Crystal record: Hg5Se2Te3 (C2)

The starting structure is that of HgTe (F-43m), with 2/5 of the Te replaced by Se in one ordered arrangement.

Method
Structure relaxed by PBE in the program Quantum ESPRESSO. Relaxed separately: the machine-learned potential PET-OMat-S+D3(BJ).

Computing times, on virtual CPUs of a shared server
Method | k-points | One run
PBE (Quantum ESPRESSO) | 5×5×4 | 2.5 min on 8 CPUs
PET-OMat-S+D3(BJ) | n/a | under 1 s on 1 CPU
One run is the wall time to compute the 10-atom cell from scratch, at fixed geometry with those k-points, plus any analysis of its bands, orbitals and charges, which differs between methods.

Properties
Property | Method and value
Formation energy (eV/atom) | PBE gives −0.164, PET-OMat-S+D3(BJ) gives −0.111
Volume per atom (Å³) | PBE gives 34.39, PET-OMat-S+D3(BJ) gives 32.81
Bulk modulus (GPa) | PET-OMat-S+D3(BJ) gives 42
Highest TO phonon at Γ (cm⁻¹) | PBE gives 151, PET-OMat-S+D3(BJ) gives 164

It has no band gap in PBE. In GPAW, PBE gives a formation energy of −0.215 eV/atom. The force field Stillinger-Weber disagrees on the highest TO phonon at Γ, giving 206 cm⁻¹.

Stability
At 0 K, PBE finds no imaginary vibration at the zone centre.

Structure
Monoclinic, C2 (No. 5), with a = 14.525 Å, b = 6.513 Å, c = 10.273 Å, β = 135.0°
Se 4c (0.1990, 0.949, 0.0950)
Te 2b (0, 0.953, 1/2), 4c (0.0966, 0.449, 0.2934)
Hg 4c (0.3906, 0.199, 0.1900), 4c (0.2053, 0.216, 0.6118), 2a (0, 0.172, 0)